Crystal record: TiNi2AuZn2 (P4mm)

The starting structure is that of NiZn (Pm-3m), with 1/3 of the Ni replaced by Au and 1/3 of the Zn replaced by Ti in one ordered arrangement.

Structure relaxed by PBE in a DFT program. Also run on that structure: r2SCAN+rVV10. Relaxed separately: the machine-learned potential PET-OMat-S.

Computing times, on virtual CPUs of a shared Intel Xeon (Granite Rapids) server
Method | k-points | One run
PBE | 12×12×4 | 46 s on 2 CPUs
r2SCAN+rVV10 | 12×12×4 | 2.5 min on 1 CPU
PET-OMat-S | n/a | under 1 s on 1 CPU
One run is the wall time to compute the 6-atom cell from scratch, at fixed geometry with those k-points, plus any analysis of its bands, orbitals and charges, which differs between methods.

The density of states is a broadened average over interpolated bands, and can be 20% or more from the value at the Fermi level itself. The properties listed below are for a state with no moment on Ni.

The crystal is tetragonal (P4mm). Its primitive cell in fractional coordinates:
a, b, c = 2.956, 2.956, 9.531 Å; α, β, γ = 90°, 90°, 90°
Ti 0.5 0.5 0.1982
Ni 0 0 0.6518
Ni 0 0 0.3549
Zn 0.5 0.5 0.7988
Zn 0.5 0.5 0.5058
Au 0 0 0.9906

At 0 K, PBE finds almost no stiffness against one strain.

Formation energy (eV/atom): PBE gives −0.293, PET-OMat-S gives −0.302
Volume per atom (Å³): PBE gives 13.88, PET-OMat-S gives 13.82
Density of states at E_F (states/eV per atom): PBE gives 0.76, r2SCAN+rVV10 gives 0.69
Highest phonon at Γ (cm⁻¹): PBE gives 238, PET-OMat-S gives 228

It has no band gap in PBE, and the states at the Fermi level are mainly Ti d and Ni d.